La2Zn3Al6 (P-62m)

The starting structure is a calculated one from the Alexandria database (agm003349924).

Our DFT code relaxed the cell in r2SCAN, with our DFT code's soft PAW datasets, plane waves to 500 eV, Gaussian smearing of 0.1 eV. That geometry also served for the hybrid HSE06 (our DFT code). A copy was also relaxed with PBEsol (our DFT code) and the machine-learned potential PET-OMat-S.

Computing times, on virtual CPUs of a shared AMD EPYC server
Method | k-points | One run
r2SCAN (our DFT code) | 5×5×7 | 32 s on 1 CPU
PBEsol (our DFT code) | 5×5×7 | 28 s on 1 CPU
mBEEF (VASP) | 5×5×7 | not given
r2SCAN+SOC (our DFT code) | 5×5×7 | 2 min on 1 CPU
HSE06 (our DFT code) | 5×5×7 | 68 s on 4 CPUs
PET-OMat-S | n/a | under 1 s on 1 CPU
One run is the wall time to compute the 11-atom cell from scratch, at fixed geometry with those k-points, plus any analysis of its bands, orbitals and charges, which differs between methods.

HSE06 tends to make a metal's bands too wide and its moments too large, so a GGA is often nearer to measurement. The density of states is a broadened average over interpolated bands, and can be 20% or more from the value at the Fermi level itself.

Property | Method and value
Formation energy (eV/atom) | r2SCAN gives −0.419, PBEsol gives −0.369, PET-OMat-S gives −0.376
Volume per atom (Å³) | r2SCAN gives 20.19, PBEsol gives 19.74, PET-OMat-S gives 20.44
Bulk modulus (GPa) | PBEsol gives 79, PET-OMat-S gives 70
Density of states within 0.4 eV of E_F (states/eV per atom) | r2SCAN gives 0.28, HSE06 gives 0.24, PBEsol gives 0.32
Shear modulus (GPa) | PBEsol gives 62, PET-OMat-S gives 49
Debye temperature from elasticity (K) | PBEsol gives 434, PET-OMat-S gives 389
Highest phonon at Γ (cm⁻¹) | PBEsol gives 401, PET-OMat-S gives 391

It has no band gap in r2SCAN. It has none in HSE06 either.

At 0 K, PBEsol finds no imaginary vibration at the zone centre.

data_La2Zn3Al6
_symmetry_space_group_name_H-M 'P-62m'
_symmetry_Int_Tables_number 189
_cell_length_a 7.776
_cell_length_b 7.776
_cell_length_c 4.241
_cell_angle_alpha 90
_cell_angle_beta 90
_cell_angle_gamma 120
loop_
_atom_site_label
_atom_site_fract_x
_atom_site_fract_y
_atom_site_fract_z
Al1 0 0.1935 0
Al2 0 0.6974 0.5
Zn1 0 0.3685 0.5
La1 0.3333 0.6667 0